Relaxed structures: Cd3Zn2Se3Te2

In Cd3Zn2Se3Te2 at 4 GPa, every Zn atom was replaced by Be, Mg or Hg. Each began in the structure of Cd3Zn2Se3Te2, and the atoms and the lattice relaxed at 4 GPa within its symmetry.

Cd3Zn2Se3Te2 (R3m), at 4 GPa, relaxed in SOGGA (VASP):
{"group": "R3m", "cell": {"a": 3.86, "c": 48.978}, "sites": [["Cd", "3a", 0, 0, 0.2054], ["Cd", "3a", 0, 0, 0.3966], ["Cd", "3a", 0, 0, 0.8064], ["Se", "3a", 0, 0, 0.2969], ["Se", "3a", 0, 0, 0.5053], ["Se", "3a", 0, 0, 0.9056], ["Te", "3a", 0, 0, 0.1011], ["Te", "3a", 0, 0, 0.6922], ["Zn", "3a", 0, 0, 0.5998], ["Zn", "3a", 0, 0, 0.9909]]}

Cd3Be2Se3Te2 (R3m), at 4 GPa, relaxed in r2SCAN (VASP):
{"group": "R3m", "cell": {"a": 3.816, "c": 48.949}, "sites": [["Be", "3a", 0, 0, 0.6016], ["Be", "3a", 0, 0, 0.9916], ["Cd", "3a", 0, 0, 0.2076], ["Cd", "3a", 0, 0, 0.3936], ["Cd", "3a", 0, 0, 0.806], ["Se", "3a", 0, 0, 0.2967], ["Se", "3a", 0, 0, 0.5064], ["Se", "3a", 0, 0, 0.9099], ["Te", "3a", 0, 0, 0.0996], ["Te", "3a", 0, 0, 0.687]]}

Cd3Be2Se3Te2 (R3m), at 4 GPa, relaxed in PBEsol (VASP):
{"group": "R3m", "cell": {"a": 3.743, "c": 49.273}, "sites": [["Be", "3a", 0, 0, 0.5997], ["Be", "3a", 0, 0, 0.9887], ["Cd", "3a", 0, 0, 0.2074], ["Cd", "3a", 0, 0, 0.3937], ["Cd", "3a", 0, 0, 0.8063], ["Se", "3a", 0, 0, 0.2981], ["Se", "3a", 0, 0, 0.507], ["Se", "3a", 0, 0, 0.9113], ["Te", "3a", 0, 0, 0.1001], ["Te", "3a", 0, 0, 0.6876]]}

Cd3Be2Se3Te2 (R3m), at 4 GPa, relaxed in SOGGA (VASP):
{"group": "R3m", "cell": {"a": 3.722, "c": 49.09}, "sites": [["Be", "3a", 0, 0, 0.0111], ["Be", "3a", 0, 0, 0.3998], ["Cd", "3a", 0, 0, 0.1936], ["Cd", "3a", 0, 0, 0.6064], ["Cd", "3a", 0, 0, 0.7923], ["Se", "3a", 0, 0, 0.0888], ["Se", "3a", 0, 0, 0.4929], ["Se", "3a", 0, 0, 0.7023], ["Te", "3a", 0, 0, 0.3128], ["Te", "3a", 0, 0, 0.9001]]}

Cd3Mg2Se3Te2 (R3m), at 4 GPa, relaxed in r2SCAN (VASP):
{"group": "R3m", "cell": {"a": 3.992, "c": 49.469}, "sites": [["Cd", "3a", 0, 0, 0.1945], ["Cd", "3a", 0, 0, 0.6018], ["Cd", "3a", 0, 0, 0.7967], ["Mg", "3a", 0, 0, 0.0072], ["Mg", "3a", 0, 0, 0.401], ["Se", "3a", 0, 0, 0.0968], ["Se", "3a", 0, 0, 0.4954], ["Se", "3a", 0, 0, 0.7033], ["Te", "3a", 0, 0, 0.3052], ["Te", "3a", 0, 0, 0.8983]]}

Cd3Mg2Se3Te2 (R3m), at 4 GPa, relaxed in PBEsol (VASP):
{"group": "R3m", "cell": {"a": 3.953, "c": 49.195}, "sites": [["Cd", "3a", 0, 0, 0.2032], ["Cd", "3a", 0, 0, 0.3984], ["Cd", "3a", 0, 0, 0.8057], ["Mg", "3a", 0, 0, 0.5988], ["Mg", "3a", 0, 0, 0.9927], ["Se", "3a", 0, 0, 0.2966], ["Se", "3a", 0, 0, 0.5045], ["Se", "3a", 0, 0, 0.9029], ["Te", "3a", 0, 0, 0.1018], ["Te", "3a", 0, 0, 0.6953]]}

Cd3Mg2Se3Te2 (R3m), at 4 GPa, relaxed in SOGGA (VASP):
{"group": "R3m", "cell": {"a": 3.937, "c": 49.019}, "sites": [["Cd", "3a", 0, 0, 0.2032], ["Cd", "3a", 0, 0, 0.3985], ["Cd", "3a", 0, 0, 0.8058], ["Mg", "3a", 0, 0, 0.5988], ["Mg", "3a", 0, 0, 0.9927], ["Se", "3a", 0, 0, 0.2966], ["Se", "3a", 0, 0, 0.5045], ["Se", "3a", 0, 0, 0.9027], ["Te", "3a", 0, 0, 0.1019], ["Te", "3a", 0, 0, 0.6953]]}

Cd3Hg2Se3Te2 (R3m), at 4 GPa, relaxed in r2SCAN (VASP):
{"group": "R3m", "cell": {"a": 4.057, "c": 50.363}, "sites": [["Cd", "3a", 0, 0, 0.2022], ["Cd", "3a", 0, 0, 0.4004], ["Cd", "3a", 0, 0, 0.8062], ["Hg", "3a", 0, 0, 0.5982], ["Hg", "3a", 0, 0, 0.9944], ["Se", "3a", 0, 0, 0.2966], ["Se", "3a", 0, 0, 0.5027], ["Se", "3a", 0, 0, 0.8984], ["Te", "3a", 0, 0, 0.1025], ["Te", "3a", 0, 0, 0.6984]]}

Cd3Hg2Se3Te2 (R3m), at 4 GPa, relaxed in PBEsol (VASP):
{"group": "R3m", "cell": {"a": 4.012, "c": 49.748}, "sites": [["Cd", "3a", 0, 0, 0.2021], ["Cd", "3a", 0, 0, 0.4003], ["Cd", "3a", 0, 0, 0.8061], ["Hg", "3a", 0, 0, 0.5981], ["Hg", "3a", 0, 0, 0.9944], ["Se", "3a", 0, 0, 0.2967], ["Se", "3a", 0, 0, 0.5028], ["Se", "3a", 0, 0, 0.8987], ["Te", "3a", 0, 0, 0.1024], ["Te", "3a", 0, 0, 0.6983]]}

Cd3Hg2Se3Te2 (R3m), at 4 GPa, relaxed in SOGGA (VASP):
{"group": "R3m", "cell": {"a": 3.991, "c": 49.53}, "sites": [["Cd", "3a", 0, 0, 0.2021], ["Cd", "3a", 0, 0, 0.4003], ["Cd", "3a", 0, 0, 0.8061], ["Hg", "3a", 0, 0, 0.5981], ["Hg", "3a", 0, 0, 0.9944], ["Se", "3a", 0, 0, 0.2967], ["Se", "3a", 0, 0, 0.5029], ["Se", "3a", 0, 0, 0.8988], ["Te", "3a", 0, 0, 0.1024], ["Te", "3a", 0, 0, 0.6981]]}
